Relaxed structures: Zr3Ta2WC6

One point defect at a time was put into Zr3Ta2WC6: Zr vacancy (site 2 of 3); C interstitial. The perfect cell has 36 atoms. Its lattice was held, and the atoms relaxed.

Zr3Ta2WC6 (P1), relaxed in PBEsol:
36
Lattice="-1.4731 3.2015 6.2388 -5.4926 1.6008 -6.2313 -6.9658 -4.8023 0.0074" pbc="T T T"
Ta -8.043 0.005 -5.233
C -5.862 0 -4.672
Ta -10.605 -1.6 -4.135
C -8.47 -1.6 -3.625
Zr -6.255 -1.601 -3.12
Zr -6.255 1.601 -3.12
C -10.922 0.001 -2.637
C -3.956 1.602 -2.644
W -8.801 -3.208 -2.017
W -8.801 -0.006 -2.017
C -6.678 -3.202 -1.576
C -6.678 -0.001 -1.576
C -6.678 3.201 -1.576
Zr -11.367 -1.601 -1.039
Zr -4.401 0 -1.047
C -9.165 -1.601 -0.518
C -2.199 0 -0.525
C -9.165 1.6 -0.518
Zr -6.968 -1.601 0.006
Zr -0.002 0 -0.001
Zr -6.968 1.601 0.006
C -4.723 -1.6 0.604
C -11.688 0.001 0.611
C -4.723 1.602 0.604
Ta -9.516 0.005 1.005
Ta -2.55 1.606 0.998
C -7.335 -3.202 1.567
C -7.335 0 1.567
Ta -5.112 0 2.096
Ta -5.112 3.202 2.096
C -9.943 -1.6 2.614
C -2.977 0 2.606
Zr -7.729 -1.601 3.118
C -5.429 1.602 3.594
W -3.308 1.595 4.215
Zr -5.874 0 5.192

A neutral Zr vacancy (site 2 of 3) in Zr3Ta2WC6 (P1), 36-atom cell, relaxed in PBEsol:
35
Lattice="-1.4731 3.2015 6.2388 -5.4926 1.6008 -6.2313 -6.9658 -4.8023 0.0074" pbc="T T T"
Zr -5.516 1.609 -6.16
Ta -8.038 0.068 -5.119
Ta -10.641 -1.621 -4.115
C -8.463 -1.596 -3.624
Zr -6.253 -1.558 -3.138
C -10.938 -0.001 -2.644
C -3.878 1.6 -2.641
W -8.704 0.065 -2.133
W -8.767 -3.169 -1.986
C -6.674 -3.202 -1.572
C -6.738 -0.008 -1.579
C -6.733 3.216 -1.567
Zr -11.367 -1.623 -1.055
Zr -4.375 0.018 -1.076
C -9.168 -1.617 -0.524
C -2.194 0.026 -0.519
C -9.157 1.595 -0.534
Zr -6.977 1.6 -0.051
Zr -6.974 -1.601 0.011
C -4.717 -1.591 0.594
C -11.696 -0.003 0.605
C -4.73 1.592 0.586
Ta -9.526 -0.021 1.048
Ta -2.554 1.559 1.133
C -7.329 3.175 1.55
C -7.335 -3.177 1.557
C -7.342 -0.001 1.572
Ta -5.204 0.001 2.059
Ta -5.172 3.219 2.092
C -9.94 -1.611 2.624
C -2.965 0.002 2.618
Zr -7.733 -1.645 3.136
C -5.435 1.599 3.586
W -3.212 1.496 4.1
Zr -5.857 0.002 5.195

A neutral C interstitial in Zr3Ta2WC6 (P1), 36-atom cell, relaxed in PBEsol:
37
Lattice="-1.4731 3.2015 6.2388 -5.4926 1.6008 -6.2313 -6.9658 -4.8023 0.0074" pbc="T T T"
Ta -8.043 0.007 -5.25
Ta -10.412 -1.631 -3.667
C -8.381 -1.609 -3.557
Zr -6.252 1.611 -3.155
C -10.937 0.038 -2.57
C -3.983 1.545 -2.525
W -8.768 -3.437 -2.132
W -8.796 0.131 -2.029
C -6.667 0.034 -1.608
C -6.67 3.189 -1.604
Zr -4.429 -0.017 -1.068
Zr -11.42 -1.571 -0.955
C -9.221 -1.562 -0.512
C -2.253 -0.033 -0.531
C -9.185 1.635 -0.534
Zr -7.076 -1.565 -0.133
Zr -6.976 1.603 -0.015
C -4.749 1.589 0.594
C -5.658 -3.183 0.697
C -4.843 -1.827 0.686
C -11.796 0.234 0.662
Ta -9.518 0.042 1.026
Ta -2.649 1.658 1.041
C -7.017 -3.193 1.487
C -7.353 -0.01 1.508
C -7.346 3.217 1.525
Ta -5.119 -0.013 2.058
Ta -5.15 3.203 2.081
C -2.968 -0.006 2.55
C -9.936 -1.619 2.564
Zr -7.696 -1.624 3.054
Zr -7.708 1.608 3.066
C -5.436 1.611 3.541
W -3.302 1.566 4.119
C -8.178 -0.023 4.533
Zr -5.878 0.03 5.052
Zr -1.566 3.171 6.132
